Relaxed structures: Co2AlBi

A uniaxial stress strained Co2AlBi along [010]. Positive strain is tensile. The atoms and the rest of the lattice relaxed, so that the only stress is the imposed one.

Co2AlBi (P21), -1% uniaxial strain along [010], relaxed in PBE (VASP):
{"group": "P2_1", "cell": {"a": 4.924, "b": 4.915, "c": 5.003, "beta": 90.98}, "sites": [["Al", "2a", 0.1505, 0.6594, 0.5771], ["Bi", "2a", 0.3259, 0.344, 0.1027], ["Co", "2a", 0.1358, 0.858, 0.1373], ["Co", "2a", 0.349, 0.1386, 0.6016]]}

Co2AlBi (P21), -0.5% uniaxial strain along [010], relaxed in PBE (VASP):
{"group": "P2_1", "cell": {"a": 4.913, "b": 4.939, "c": 4.995, "beta": 90.91}, "sites": [["Al", "2a", 0.1505, 0.1595, 0.5769], ["Bi", "2a", 0.3261, 0.8441, 0.1021], ["Co", "2a", 0.1369, 0.3584, 0.1372], ["Co", "2a", 0.349, 0.638, 0.6014]]}

Co2AlBi (P21), +0.5% uniaxial strain along [010], relaxed in PBE (VASP):
{"group": "P2_1", "cell": {"a": 4.892, "b": 4.989, "c": 4.979, "beta": 90.79}, "sites": [["Al", "2a", 0.1504, 0.6598, 0.5767], ["Bi", "2a", 0.3265, 0.3442, 0.101], ["Co", "2a", 0.1388, 0.8591, 0.1369], ["Co", "2a", 0.3491, 0.1368, 0.6011]]}

Co2AlBi (P21), +1% uniaxial strain along [010], relaxed in PBE (VASP):
{"group": "P2_1", "cell": {"a": 4.884, "b": 5.014, "c": 4.97, "beta": 90.73}, "sites": [["Al", "2a", 0.1503, 0.6601, 0.5766], ["Bi", "2a", 0.3267, 0.3442, 0.1005], ["Co", "2a", 0.1396, 0.8596, 0.1368], ["Co", "2a", 0.3491, 0.1362, 0.601]]}

Co2AlBi (P21), +1% uniaxial strain along [010], other dimensions held, relaxed in PBE (VASP):
{"group": "P2_1", "cell": {"a": 4.902, "b": 5.014, "c": 4.987, "beta": 90.85}, "sites": [["Al", "2a", 0.1501, 0.6599, 0.5763], ["Bi", "2a", 0.3264, 0.3441, 0.1006], ["Co", "2a", 0.1387, 0.8599, 0.1379], ["Co", "2a", 0.3496, 0.1361, 0.601]]}
